Relaxed structures: Pb3S2I2

In Pb3S2I2, a fraction x of the Pb atoms was replaced by Sn. Every composition used one cell of 7 atoms with 3 of these sites, and the atoms and the lattice relaxed.

Pb3S2I2 (C2/m), relaxed in rev-vdW-DF2 (VASP):
{"group": "C2/m", "cell": {"a": 14.018, "b": 4.244, "c": 8.147, "beta": 98.56}, "sites": [["I", "4i", 0.1134, 0, 0.3747], ["Pb", "2a", 0, 0, 0], ["Pb", "4i", 0.2389, 0, 0.7796], ["S", "4i", 0.1338, 0.5, 0.9202]]}

Pb3S2I2 (C2/m), relaxed in SCAN+rVV10 (VASP):
{"group": "C2/m", "cell": {"a": 13.893, "b": 4.249, "c": 8.226, "beta": 99.11}, "sites": [["I", "4i", 0.1147, 0, 0.3698], ["Pb", "2a", 0, 0, 0], ["Pb", "4i", 0.2374, 0, 0.7826], ["S", "4i", 0.1344, 0.5, 0.9235]]}

Pb3S2I2 (C2/m), relaxed in HISS (our DFT code):
{"group": "C2/m", "cell": {"a": 13.945, "b": 4.273, "c": 8.48, "beta": 99.57}, "sites": [["I", "4i", 0.1194, 0, 0.3581], ["Pb", "2a", 0, 0, 0], ["Pb", "4i", 0.2357, 0, 0.7873], ["S", "4i", 0.1369, 0.5, 0.9343]]}

SnPb2S2I2 (C2/m), relaxed in PBEsol (our DFT code):
{"group": "C2/m", "cell": {"a": 13.581, "b": 4.187, "c": 8.199, "beta": 99.83}, "sites": [["I", "4i", 0.1146, 0, 0.3666], ["Pb", "4i", 0.2348, 0, 0.7811], ["S", "4i", 0.13, 0.5, 0.9252], ["Sn", "2a", 0, 0, 0]]}

SnPb2S2I2 (C2/m), relaxed in rev-vdW-DF2 (VASP):
{"group": "C2/m", "cell": {"a": 13.75, "b": 4.208, "c": 8.189, "beta": 99.43}, "sites": [["I", "4i", 0.1119, 0, 0.371], ["Pb", "4i", 0.2364, 0, 0.7792], ["S", "4i", 0.13, 0.5, 0.9217], ["Sn", "2a", 0, 0, 0]]}

SnPb2S2I2 (C2/m), relaxed in r2SCAN+SOC (our DFT code):
{"group": "C2/m", "cell": {"a": 13.625, "b": 4.25, "c": 8.539, "beta": 100.43}, "sites": [["I", "4i", 0.1147, 0, 0.3567], ["Pb", "4i", 0.2342, 0, 0.7863], ["S", "4i", 0.1323, 0.5, 0.9328], ["Sn", "2a", 0, 0, 0]]}

SnPb2S2I2 (C2/m), relaxed in SCAN+rVV10 (VASP):
{"group": "C2/m", "cell": {"a": 13.64, "b": 4.211, "c": 8.276, "beta": 99.85}, "sites": [["I", "4i", 0.1126, 0, 0.3658], ["Pb", "4i", 0.2347, 0, 0.7814], ["S", "4i", 0.1316, 0.5, 0.9261], ["Sn", "2a", 0, 0, 0]]}

SnPb2S2I2 (C2/m), relaxed in HISS (our DFT code):
{"group": "C2/m", "cell": {"a": 13.685, "b": 4.238, "c": 8.488, "beta": 100.27}, "sites": [["I", "4i", 0.1174, 0, 0.3562], ["Pb", "4i", 0.2336, 0, 0.7865], ["S", "4i", 0.1335, 0.5, 0.9346], ["Sn", "2a", 0, 0, 0]]}

SnPb2S2I2 (C2/m), relaxed in HSE06 (VASP):
{"group": "C2/m", "cell": {"a": 13.743, "b": 4.254, "c": 8.535, "beta": 100.27}, "sites": [["I", "4i", 0.1177, 0, 0.3552], ["Pb", "4i", 0.2343, 0, 0.7877], ["S", "4i", 0.1327, 0.5, 0.9333], ["Sn", "2a", 0, 0, 0]]}

Sn2PbS2I2 (C2/m), relaxed in PBEsol (our DFT code):
{"group": "C2/m", "cell": {"a": 13.638, "b": 4.201, "c": 8.2, "beta": 98.45}, "sites": [["I", "4i", 0.1177, 0, 0.364], ["Pb", "2a", 0, 0, 0], ["S", "4i", 0.14, 0.5, 0.9312], ["Sn", "4i", 0.2398, 0, 0.7874]]}

Sn2PbS2I2 (C2/m), relaxed in SCAN+rVV10 (VASP):
{"group": "C2/m", "cell": {"a": 13.672, "b": 4.223, "c": 8.245, "beta": 98.33}, "sites": [["I", "4i", 0.1141, 0, 0.3647], ["Pb", "2a", 0, 0, 0], ["S", "4i", 0.1409, 0.5, 0.9325], ["Sn", "4i", 0.2403, 0, 0.7866]]}

Sn2PbS2I2 (C2/m), relaxed in HISS (our DFT code):
{"group": "C2/m", "cell": {"a": 13.738, "b": 4.254, "c": 8.687, "beta": 99.4}, "sites": [["I", "4i", 0.1222, 0, 0.3446], ["Pb", "2a", 0, 0, 0], ["S", "4i", 0.1426, 0.5, 0.9451], ["Sn", "4i", 0.2376, 0, 0.7962]]}

Sn2PbS2I2 (C2/m), relaxed in HSE06 (VASP):
{"group": "C2/m", "cell": {"a": 13.806, "b": 4.266, "c": 8.734, "beta": 99.17}, "sites": [["I", "4i", 0.1217, 0, 0.3437], ["Pb", "2a", 0, 0, 0], ["S", "4i", 0.1421, 0.5, 0.9429], ["Sn", "4i", 0.2387, 0, 0.7975]]}

Sn3S2I2 (C2/m), relaxed in PBEsol (our DFT code):
{"group": "C2/m", "cell": {"a": 13.339, "b": 4.167, "c": 8.209, "beta": 99.36}, "sites": [["I", "4i", 0.1156, 0, 0.3617], ["S", "4i", 0.1356, 0.5, 0.9306], ["Sn", "2a", 0, 0, 0], ["Sn", "4i", 0.2377, 0, 0.7871]]}

Sn3S2I2 (C2/m), relaxed in SCAN+rVV10 (VASP):
{"group": "C2/m", "cell": {"a": 13.434, "b": 4.184, "c": 8.272, "beta": 99.18}, "sites": [["I", "4i", 0.112, 0, 0.3618], ["S", "4i", 0.1376, 0.5, 0.9324], ["Sn", "2a", 0, 0, 0], ["Sn", "4i", 0.2389, 0, 0.7861]]}

Sn3S2I2 (C2/m), relaxed in HISS (our DFT code):
{"group": "C2/m", "cell": {"a": 13.477, "b": 4.221, "c": 8.67, "beta": 100.03}, "sites": [["I", "4i", 0.1198, 0, 0.3438], ["S", "4i", 0.1393, 0.5, 0.9442], ["Sn", "2a", 0, 0, 0], ["Sn", "4i", 0.2362, 0, 0.7954]]}

Sn3S2I2 (C2/m), relaxed in HSE06 (VASP):
{"group": "C2/m", "cell": {"a": 13.522, "b": 4.232, "c": 8.704, "beta": 99.8}, "sites": [["I", "4i", 0.1191, 0, 0.3434], ["S", "4i", 0.1385, 0.5, 0.9421], ["Sn", "2a", 0, 0, 0], ["Sn", "4i", 0.2372, 0, 0.7964]]}
